Relaxed structures: NpOS

One point defect at a time was put into NpOS: O vacancy; Np vacancy. The perfect cell has 24 atoms. In each cell the atoms and the lattice relaxed.

NpOS (P4/nmm), spin-polarized, relaxed in BEEF-vdW (VASP):
{"group": "P4/nmm", "origin": 2, "cell": {"a": 3.842, "c": 6.732}, "sites": [["Np", "2c", 0.25, 0.25, 0.8047], ["O", "2a", 0.25, 0.75, 0], ["S", "2c", 0.25, 0.25, 0.3661]]}

A neutral O vacancy in NpOS (P4/nmm), 24-atom cell, spin-polarized, relaxed in PBEsol (our DFT code):
{"group": "I-4m2", "cell": {"a": 7.45, "c": 13.277}, "sites": [["Np", "8i", 0, 0.2542, 0.5964], ["Np", "8i", 0, 0.2591, 0.1072], ["O", "2b", 0, 0, 0.5], ["O", "4f", 0, 0.5, 0.002], ["O", "8g", 0.2347, 0.2347, 0], ["S", "8i", 0, 0.2463, 0.817], ["S", "8i", 0, 0.247, 0.3194]]}

A neutral O vacancy in NpOS (P4/nmm), 24-atom cell, spin-polarized, relaxed in BEEF-vdW (VASP):
{"group": "I-4m2", "cell": {"a": 7.629, "c": 13.712}, "sites": [["Np", "8i", 0, 0.2541, 0.597], ["Np", "8i", 0, 0.2603, 0.1054], ["O", "2b", 0, 0, 0.5], ["O", "4f", 0, 0.5, 0.0027], ["O", "8g", 0.2358, 0.2358, 0], ["S", "8i", 0, 0.2458, 0.8198], ["S", "8i", 0, 0.2492, 0.3186]]}

A neutral Np vacancy in NpOS (P4/nmm), 24-atom cell, spin-polarized, relaxed in PBEsol (our DFT code):
{"group": "I4mm", "cell": {"a": 7.419, "c": 13.16}, "sites": [["Np", "2a", 0, 0, 0.8954], ["Np", "4b", 0, 0.5, 0.4048], ["Np", "8c", 0.248, 0.248, 0.5952], ["O", "8d", 0, 0.2464, 0.9978], ["O", "8d", 0, 0.2665, 0.5075], ["S", "2a", 0, 0, 0.1793], ["S", "2a", 0, 0, 0.68], ["S", "4b", 0, 0.5, 0.1888], ["S", "8c", 0.2399, 0.2399, 0.8137]]}

A neutral Np vacancy in NpOS (P4/nmm), 24-atom cell, spin-polarized, relaxed in BEEF-vdW (VASP):
{"group": "I4mm", "cell": {"a": 7.612, "c": 13.507}, "sites": [["Np", "2a", 0, 0, 0.891], ["Np", "4b", 0, 0.5, 0.4044], ["Np", "8c", 0.2484, 0.2484, 0.592], ["O", "8d", 0, 0.2471, 0.9984], ["O", "8d", 0, 0.2693, 0.5087], ["S", "2a", 0, 0, 0.1785], ["S", "2a", 0, 0, 0.6776], ["S", "4b", 0, 0.5, 0.1878], ["S", "8c", 0.2395, 0.2395, 0.8178]]}

A neutral Np vacancy in NpOS (P4/nmm), 24-atom cell, spin-polarized, relaxed in r2SCAN (VASP):
{"group": "I4mm", "cell": {"a": 7.57, "c": 13.417}, "sites": [["Np", "2a", 0, 0, 0.8948], ["Np", "4b", 0, 0.5, 0.4037], ["Np", "8c", 0.2473, 0.2473, 0.5942], ["O", "8d", 0, 0.245, 0.9966], ["O", "8d", 0, 0.2732, 0.5093], ["S", "2a", 0, 0, 0.1768], ["S", "2a", 0, 0, 0.678], ["S", "4b", 0, 0.5, 0.1876], ["S", "8c", 0.2405, 0.2405, 0.8165]]}
